Computed properties of Ag3In3Bi2 (Pm)

Ag3In3Bi2 was derived from Ag3In3Sn2 (Pm; itself made from Ag3Sn by substitution) by replacing Sn by Bi.

How was it computed?
PBEsol: plane-wave DFT (VASP), gave the structure

Computing times, on virtual CPUs of a shared server
Method | k-points | One run
PBEsol (VASP) | 7×9×5 | 3.5 min on 2 CPUs
rSCAN (VASP) | 7×9×5 | 4.9 min on 4 CPUs
One run is the wall time to compute the 8-atom cell from scratch, at fixed geometry with those k-points, plus any analysis of its bands, orbitals and charges, which differs between methods.

A machine-learned potential finds that this structure, once disturbed, distorts and gains at least 8 meV per atom. The density of states is a broadened average over interpolated bands, and can be 20% or more from the value at the Fermi level itself.

Where are the atoms?
The crystal is monoclinic (Pm). Its primitive cell in extended XYZ format, in Å:
8
Lattice="5.5349 0 0.611 0 4.5464 0 0.82 0 7.6534" pbc="T T T"
Ag 2.306 2.273 7.679
Ag 0.906 0 1.658
Ag 4.808 2.273 2.552
In 4.589 0 4.463
In 1.952 0 5.98
In 5.214 2.273 6.477
Bi 3.68 0 0.928
Bi 1.966 2.273 3.32

What does the calculation predict?
Property | PBEsol
Formation energy (eV/atom) | 0.051
Volume per atom (Å³) | 23.79
Density of states at E_F (states/eV per atom) | 0.39

It has no band gap in PBEsol. Local-orbital PBE in the program CP2K disagrees on the volume per atom, giving 25.82 Å³. The machine-learned potential MACE-MPA-0 has no result, as it relaxes the crystal to another structure.

What is known of its stability?
In PBEsol it is unstable against its elements.